Relaxed structures: Ta5NbN6

Films of Ta5NbN6 with (10-10) faces were cut to different thicknesses. Each has the bulk's composition, and bare surfaces. The in-plane lattice was held at the bulk's, and all atoms relaxed.

The (10-10) surface of Ta5NbN6 (P-62m), 4.5 Å film, relaxed in PBEsol (Quantum ESPRESSO):
12
Lattice="5.1776 0 0 0 5.7851 0 0 0 16.5473" pbc="T T F"
N 3.695 0 6.582
N 3.72 2.893 6.555
Ta 5.03 1.447 6.901
Ta 5.03 4.339 6.901
N 0.603 0 8.274
Ta 2.632 0 8.274
N 0.595 2.893 8.274
Nb 2.642 2.893 8.274
Ta 5.03 1.447 9.646
Ta 5.03 4.339 9.646
N 3.695 0 9.966
N 3.72 2.893 9.992

The (10-10) surface of Ta5NbN6 (P-62m), 9.0 Å film, relaxed in PBEsol (Quantum ESPRESSO):
24
Lattice="5.1776 0 0 0 5.7851 0 0 0 21.0367" pbc="T T F"
N 3.785 0 6.488
N 3.801 2.893 6.468
Ta 5.013 1.449 6.945
Ta 5.013 4.336 6.945
Ta 2.594 0 8.162
Nb 2.597 2.893 8.169
N 0.571 2.893 8.347
N 0.584 0 8.354
Ta 5.165 1.45 9.814
Ta 5.165 4.335 9.814
N 3.562 0 9.972
N 3.572 2.893 9.989
N 0.983 2.893 11.048
N 0.973 0 11.064
Ta 2.576 1.45 11.223
Ta 2.576 4.335 11.223
N 3.173 0 12.683
N 3.16 2.893 12.689
Ta 0.005 0 12.875
Nb 0.008 2.893 12.868
Ta 2.424 1.449 14.092
Ta 2.424 4.336 14.092
N 1.196 0 14.549
N 1.212 2.893 14.569

The (10-10) surface of Ta5NbN6 (P-62m), 13.5 Å film, relaxed in PBEsol (Quantum ESPRESSO):
36
Lattice="5.1776 0 0 0 5.7851 0 0 0 25.5261" pbc="T T F"
N 3.764 0 6.498
N 3.783 2.893 6.477
Ta 5.002 1.449 6.94
Ta 5.002 4.336 6.94
Ta 2.597 0 8.183
Nb 2.599 2.893 8.19
N 0.583 0 8.34
N 0.57 2.893 8.333
Ta 0.003 1.45 9.8
Ta 0.003 4.335 9.8
N 3.575 0 10.001
N 3.585 2.893 10.017
N 1.021 0 11.017
N 1.028 2.893 11.004
Ta 2.588 1.451 11.261
Ta 2.588 4.334 11.261
N 3.141 0 12.763
Ta 5.173 0 12.763
N 3.128 2.893 12.763
Nb 5.175 2.893 12.763
Ta 2.588 1.451 14.265
Ta 2.588 4.334 14.265
N 1.021 0 14.509
N 1.028 2.893 14.522
N 3.575 0 15.525
N 3.585 2.893 15.509
Ta 0.003 1.45 15.726
Ta 0.003 4.335 15.726
N 0.583 0 17.187
N 0.57 2.893 17.193
Ta 2.597 0 17.344
Nb 2.599 2.893 17.336
Ta 5.002 1.449 18.586
Ta 5.002 4.336 18.586
N 3.764 0 19.028
N 3.783 2.893 19.049
